Cr3W6Re2 (C2/m)

Cr3W6Re2 was modelled from V3W6Mo2 (C2/m) by replacing V by Cr, then replacing Mo by Re.

Method
r2SCAN: meta-GGA DFT (our DFT code), gave the structure
HSE06: hybrid DFT (our DFT code), relaxed for itself
PBEsol: plane-wave DFT (our DFT code), relaxed for itself

Computing times, on virtual CPUs of a shared AMD EPYC server
Method | k-points | One run
r2SCAN (our DFT code) | 11×7×7 | 96 s on 2 CPUs
r2SCAN (VASP) | 11×7×7 | not given
PBEsol (our DFT code) | 11×7×7 | 2.1 min on 1 CPU
r2SCAN (our DFT code, second run) | 11×7×7 | 93 s on 6 CPUs
OFR2 (VASP) | 11×7×7 | not given
HSE06 (our DFT code) | 10×7×7 | 53 s on 16 CPUs
HISS (our DFT code) | 10×7×7 | 60 s on 16 CPUs
One run is the wall time to compute the 11-atom cell from scratch, at fixed geometry with those k-points, plus any analysis of its bands, orbitals and charges, which differs between methods.

The properties listed below are for a state with no moment on Cr. HSE06 tends to make a metal's bands too wide and its moments too large, so a GGA is often nearer to measurement. The density of states is a broadened average over interpolated bands, and can be 20% or more from the value at the Fermi level itself.

Structure
The crystal is monoclinic (C2/m). Its primitive cell in extended XYZ format, in Å:
11
Lattice="0.1802 0 -2.6786 0 -4.338 0 -13.8406 2.169 -0.0065" pbc="T T T"
Cr 0 0 0
Cr -8.713 -2.169 -1.469
Cr -4.948 0 -1.217
Re -1.157 -2.169 -0.967
Re -12.503 0 -1.718
W -11.306 -2.169 -0.733
W -2.354 0 -1.953
W -6.153 -2.169 -2.17
W -7.507 0 -0.515
W -3.783 -2.169 -0.268
W -9.878 0 -2.417

Properties
Property | Method and value
Formation energy (eV/atom) | r2SCAN gives 0.162, HSE06 gives 0.375, PBEsol gives 0.106
Volume per atom (Å³) | r2SCAN gives 14.62, HSE06 gives 14.53, PBEsol gives 14.41
Bulk modulus (GPa) | PBEsol gives 317
Density of states within 0.4 eV of E_F (states/eV per atom) | r2SCAN gives 0.75, HSE06 gives 0.56, PBEsol gives 0.86
Shear modulus (GPa) | PBEsol gives 137
Debye temperature from elasticity (K) | PBEsol gives 388

It has no band gap in r2SCAN, and the states at the Fermi level are mainly Cr d and W d. It has none in HSE06 or HISS either.

Stability
At 0 K, PBEsol finds no imaginary vibration at the zone centre. In r2SCAN it is unstable against its elements.